Relaxed structures: ZrMoS4

In ZrMoS4, one S atom in 16 (next to 3 Zr) was replaced by Cl, As or Br. All runs used one cell of 24 atoms, in which the atoms and the lattice relaxed.

Br substituting for S (next to 3 Zr) in ZrMoS4 (P-6m2), 1 in 16, relaxed in PBE+D3(BJ) (VASP):
{"group": "P3m1", "cell": {"a": 6.669, "c": 12.195}, "sites": [["Br", "1a", 0, 0, 0.3505], ["Mo", "1a", 0, 0, 0.998], ["Mo", "3d", 0.0003, 0.5002, 0.9973], ["S", "1a", 0, 0, 0.634], ["S", "1b", "1/3", "2/3", 0.1214], ["S", "1b", "1/3", "2/3", 0.8738], ["S", "3d", 0.0016, 0.5008, 0.6385], ["S", "3d", 0.3325, 0.1663, 0.874], ["S", "3d", 0.3348, 0.1674, 0.1209], ["S", "3d", 0.5018, 0.0036, 0.3696], ["Zr", "1b", "1/3", "2/3", 0.4993], ["Zr", "3d", 0.3397, 0.1699, 0.5075]]}
